Relaxed structures: HgSbAs

In HgSbAs, every Hg atom was replaced by Zn, Cd or Au. Each began in the structure of HgSbAs, and the atoms and the lattice relaxed within its symmetry.

HgSbAs (P3m1), relaxed in r2SCAN (our DFT code):
{"group": "P3m1", "cell": {"a": 4.001, "c": 5.889}, "sites": [["As", "1a", 0, 0, 0.6403], ["Hg", "1b", "1/3", "2/3", 0.0008], ["Sb", "1c", "2/3", "1/3", 0.3917]]}

HgSbAs (P3m1), relaxed in optB86b-vdW (VASP):
{"group": "P3m1", "cell": {"a": 4.006, "c": 5.726}, "sites": [["As", "1a", 0, 0, 0.6488], ["Hg", "1b", "1/3", "2/3", 0.9994], ["Sb", "1c", "2/3", "1/3", 0.3847]]}

HgSbAs (P3m1), relaxed in r2SCAN+D4 (our DFT code):
{"group": "P3m1", "cell": {"a": 3.986, "c": 5.684}, "sites": [["As", "1a", 0, 0, 0.6469], ["Hg", "1b", "1/3", "2/3", 0.0002], ["Sb", "1c", "2/3", "1/3", 0.3859]]}

HgSbAs (P3m1), relaxed in mBEEF (VASP):
{"group": "P3m1", "cell": {"a": 3.993, "c": 5.613}, "sites": [["As", "1a", 0, 0, 0.6471], ["Hg", "1b", "1/3", "2/3", 0.0016], ["Sb", "1c", "2/3", "1/3", 0.3843]]}

HgSbAs (P3m1), relaxed in HSE06 (our DFT code):
{"group": "P3m1", "cell": {"a": 3.958, "c": 6.061}, "sites": [["As", "1a", 0, 0, 0.6376], ["Hg", "1b", "1/3", "2/3", 0.9999], ["Sb", "1c", "2/3", "1/3", 0.3953]]}

HgSbAs (P3m1), relaxed in rev-vdW-DF2 (CP2K):
{"group": "P3m1", "cell": {"a": 4.063, "c": 5.859}, "sites": [["As", "1a", 0, 0, 0.646], ["Hg", "1b", "1/3", "2/3", 0.9973], ["Sb", "1c", "2/3", "1/3", 0.3896]]}

ZnSbAs (P3m1), relaxed in optB86b-vdW (VASP):
{"group": "P3m1", "cell": {"a": 3.895, "c": 4.989}, "sites": [["As", "1a", 0, 0, 0.7018], ["Sb", "1c", "2/3", "1/3", 0.3477], ["Zn", "1b", "1/3", "2/3", 0.9834]]}

ZnSbAs (P3m1), relaxed in r2SCAN+D4 (our DFT code):
{"group": "P3m1", "cell": {"a": 3.855, "c": 4.951}, "sites": [["As", "1a", 0, 0, 0.7023], ["Sb", "1c", "2/3", "1/3", 0.3478], ["Zn", "1b", "1/3", "2/3", 0.9828]]}

ZnSbAs (P3m1), relaxed in mBEEF (VASP):
{"group": "P3m1", "cell": {"a": 3.851, "c": 4.977}, "sites": [["As", "1a", 0, 0, 0.6972], ["Sb", "1c", "2/3", "1/3", 0.3496], ["Zn", "1b", "1/3", "2/3", 0.9861]]}

ZnSbAs (P3m1), relaxed in HSE06 (our DFT code):
{"group": "P3m1", "cell": {"a": 3.849, "c": 5.108}, "sites": [["As", "1a", 0, 0, 0.6918], ["Sb", "1c", "2/3", "1/3", 0.3582], ["Zn", "1b", "1/3", "2/3", 0.9829]]}

ZnSbAs (P3m1), relaxed in rev-vdW-DF2 (CP2K):
{"group": "P3m1", "cell": {"a": 3.96, "c": 5.017}, "sites": [["As", "1a", 0, 0, 0.7022], ["Sb", "1c", "2/3", "1/3", 0.3496], ["Zn", "1b", "1/3", "2/3", 0.9811]]}

CdSbAs (P3m1), relaxed in PBEsol (our DFT code):
{"group": "P3m1", "cell": {"a": 3.935, "c": 5.378}, "sites": [["As", "1a", 0, 0, 0.672], ["Cd", "1b", "1/3", "2/3", 0.9915], ["Sb", "1c", "2/3", "1/3", 0.3695]]}

CdSbAs (P3m1), relaxed in optB86b-vdW (VASP):
{"group": "P3m1", "cell": {"a": 3.988, "c": 5.458}, "sites": [["As", "1a", 0, 0, 0.6687], ["Cd", "1b", "1/3", "2/3", 0.9928], ["Sb", "1c", "2/3", "1/3", 0.3715]]}

CdSbAs (P3m1), relaxed in r2SCAN+D4 (our DFT code):
{"group": "P3m1", "cell": {"a": 3.965, "c": 5.403}, "sites": [["As", "1a", 0, 0, 0.6688], ["Cd", "1b", "1/3", "2/3", 0.9922], ["Sb", "1c", "2/3", "1/3", 0.3718]]}

CdSbAs (P3m1), relaxed in mBEEF (VASP):
{"group": "P3m1", "cell": {"a": 3.962, "c": 5.431}, "sites": [["As", "1a", 0, 0, 0.6644], ["Cd", "1b", "1/3", "2/3", 0.9942], ["Sb", "1c", "2/3", "1/3", 0.3744]]}

CdSbAs (P3m1), relaxed in HSE06 (our DFT code):
{"group": "P3m1", "cell": {"a": 3.953, "c": 5.556}, "sites": [["As", "1a", 0, 0, 0.662], ["Cd", "1b", "1/3", "2/3", 0.9923], ["Sb", "1c", "2/3", "1/3", 0.3786]]}

CdSbAs (P3m1), relaxed in rev-vdW-DF2 (CP2K):
{"group": "P3m1", "cell": {"a": 4.055, "c": 5.503}, "sites": [["As", "1a", 0, 0, 0.6678], ["Cd", "1b", "1/3", "2/3", 0.9919], ["Sb", "1c", "2/3", "1/3", 0.3732]]}

AuSbAs (P3m1), relaxed in PBEsol (our DFT code):
{"group": "P3m1", "cell": {"a": 3.948, "c": 4.776}, "sites": [["As", "1a", 0, 0, 0.7097], ["Au", "1b", "1/3", "2/3", 0.9944], ["Sb", "1c", "2/3", "1/3", 0.3287]]}

AuSbAs (P3m1), relaxed in optB86b-vdW (VASP):
{"group": "P3m1", "cell": {"a": 3.977, "c": 4.861}, "sites": [["As", "1a", 0, 0, 0.7021], ["Au", "1b", "1/3", "2/3", 0.9965], ["Sb", "1c", "2/3", "1/3", 0.3343]]}

AuSbAs (P3m1), relaxed in r2SCAN+D4 (our DFT code):
{"group": "P3m1", "cell": {"a": 3.929, "c": 4.874}, "sites": [["As", "1a", 0, 0, 0.6957], ["Au", "1b", "1/3", "2/3", 0.9985], ["Sb", "1c", "2/3", "1/3", 0.3387]]}

AuSbAs (P3m1), relaxed in mBEEF (VASP):
{"group": "P3m1", "cell": {"a": 3.942, "c": 4.742}, "sites": [["As", "1a", 0, 0, 0.7156], ["Au", "1b", "1/3", "2/3", 0.9941], ["Sb", "1c", "2/3", "1/3", 0.3232]]}

AuSbAs (P3m1), relaxed in HSE06 (our DFT code):
{"group": "P3m1", "cell": {"a": 3.933, "c": 4.9}, "sites": [["As", "1a", 0, 0, 0.6902], ["Au", "1b", "1/3", "2/3", 0.9982], ["Sb", "1c", "2/3", "1/3", 0.3445]]}

AuSbAs (P3m1), relaxed in rev-vdW-DF2 (CP2K):
{"group": "P3m1", "cell": {"a": 4.028, "c": 4.877}, "sites": [["As", "1a", 0, 0, 0.7098], ["Au", "1b", "1/3", "2/3", 0.9935], ["Sb", "1c", "2/3", "1/3", 0.3296]]}

ZnSbAs (P3m1), held on the lattice of HgSbAs, relaxed in r2SCAN (our DFT code) (doubtful):
{"group": "P3m1", "cell": {"a": 4.001, "c": 5.889}, "sites": [["As", "1a", 0, 0, 0.6593], ["Sb", "1c", "2/3", "1/3", 0.393], ["Zn", "1b", "1/3", "2/3", 0.9806]]}

ZnSbAs (P3m1), held on the lattice of HgSbAs, relaxed in optB86b-vdW (VASP):
{"group": "P3m1", "cell": {"a": 4.006, "c": 5.726}, "sites": [["As", "1a", 0, 0, 0.6654], ["Sb", "1c", "2/3", "1/3", 0.3829], ["Zn", "1b", "1/3", "2/3", 0.9846]]}

ZnSbAs (P3m1), held on the lattice of HgSbAs, relaxed in r2SCAN+D4 (our DFT code):
{"group": "P3m1", "cell": {"a": 3.986, "c": 5.684}, "sites": [["As", "1a", 0, 0, 0.6685], ["Sb", "1c", "2/3", "1/3", 0.3831], ["Zn", "1b", "1/3", "2/3", 0.9813]]}

ZnSbAs (P3m1), held on the lattice of HgSbAs, relaxed in HSE06 (our DFT code):
{"group": "P3m1", "cell": {"a": 3.958, "c": 6.07}, "sites": [["As", "1a", 0, 0, 0.6507], ["Sb", "1c", "2/3", "1/3", 0.3982], ["Zn", "1b", "1/3", "2/3", 0.984]]}

ZnSbAs (P3m1), held on the lattice of HgSbAs, relaxed in rev-vdW-DF2 (CP2K):
{"group": "P3m1", "cell": {"a": 4.063, "c": 5.859}, "sites": [["As", "1a", 0, 0, 0.6595], ["Sb", "1c", "2/3", "1/3", 0.3899], ["Zn", "1b", "1/3", "2/3", 0.9836]]}
